Relaxed structures: AlP2N3

Biaxial strain was applied to AlP2N3 in the (001) plane. Positive strain is tensile. Indices refer to the conventional cell of the ordered crystal (C2/m). The atoms and the rest of the lattice relaxed, so that the only stress is the imposed one.

AlP2N3 (C2/m), unstable to distortion according to a learned potential, relaxed in rev-vdW-DF2 (VASP):
{"group": "C2/m", "cell": {"a": 13.664, "b": 3.156, "c": 8.03, "beta": 122.26}, "sites": [["Al", "4i", 0.0947, 0, 0.9051], ["N", "4i", 0.0462, 0, 0.3421], ["N", "4i", 0.1329, 0.5, 0.0498], ["N", "4i", 0.1992, 0.5, 0.6539], ["P", "4i", 0.0647, 0.5, 0.4499], ["P", "4i", 0.2257, 0, 0.7855]]}

AlP2N3 (C2/m), -1% biaxial strain in the (001) plane, relaxed in rev-vdW-DF2 (VASP):
{"group": "C2/m", "cell": {"a": 13.524, "b": 3.125, "c": 8.096, "beta": 122.09}, "sites": [["Al", "4i", 0.0943, 0, 0.904], ["N", "4i", 0.0484, 0, 0.3404], ["N", "4i", 0.1324, 0.5, 0.0503], ["N", "4i", 0.2003, 0.5, 0.652], ["P", "4i", 0.0652, 0.5, 0.4486], ["P", "4i", 0.2257, 0, 0.784]]}

AlP2N3 (C2/m), -0.5% biaxial strain in the (001) plane, relaxed in rev-vdW-DF2 (VASP):
{"group": "C2/m", "cell": {"a": 13.586, "b": 3.14, "c": 8.062, "beta": 122.17}, "sites": [["Al", "4i", 0.0942, 0, 0.9044], ["N", "4i", 0.0474, 0, 0.3418], ["N", "4i", 0.1324, 0.5, 0.0497], ["N", "4i", 0.2, 0.5, 0.6535], ["P", "4i", 0.0651, 0.5, 0.4498], ["P", "4i", 0.2259, 0, 0.7852]]}

AlP2N3 (C2/m), +0.5% biaxial strain in the (001) plane, relaxed in rev-vdW-DF2 (VASP):
{"group": "C2/m", "cell": {"a": 13.729, "b": 3.172, "c": 7.992, "beta": 122.3}, "sites": [["Al", "4i", 0.0954, 0, 0.9062], ["N", "4i", 0.0452, 0, 0.3416], ["N", "4i", 0.1337, 0.5, 0.0503], ["N", "4i", 0.1985, 0.5, 0.6535], ["P", "4i", 0.0641, 0.5, 0.4493], ["P", "4i", 0.2254, 0, 0.785]]}

AlP2N3 (C2/m), +1% biaxial strain in the (001) plane, relaxed in rev-vdW-DF2 (VASP):
{"group": "C2/m", "cell": {"a": 13.789, "b": 3.188, "c": 7.934, "beta": 122.23}, "sites": [["Al", "4i", 0.0964, 0, 0.9079], ["N", "4i", 0.0439, 0, 0.3403], ["N", "4i", 0.1347, 0.5, 0.0518], ["N", "4i", 0.1975, 0.5, 0.6522], ["P", "4i", 0.0635, 0.5, 0.4479], ["P", "4i", 0.2249, 0, 0.7839]]}

AlP2N3 (C2/m), +1% biaxial strain in the (001) plane, other dimensions held, relaxed in rev-vdW-DF2 (VASP):
{"group": "C2/m", "cell": {"a": 13.798, "b": 3.188, "c": 8.05, "beta": 122.5}, "sites": [["Al", "4i", 0.0954, 0, 0.9049], ["N", "4i", 0.0449, 0, 0.3434], ["N", "4i", 0.1341, 0.5, 0.0481], ["N", "4i", 0.1983, 0.5, 0.6552], ["P", "4i", 0.0643, 0.5, 0.4505], ["P", "4i", 0.2253, 0, 0.7857]]}
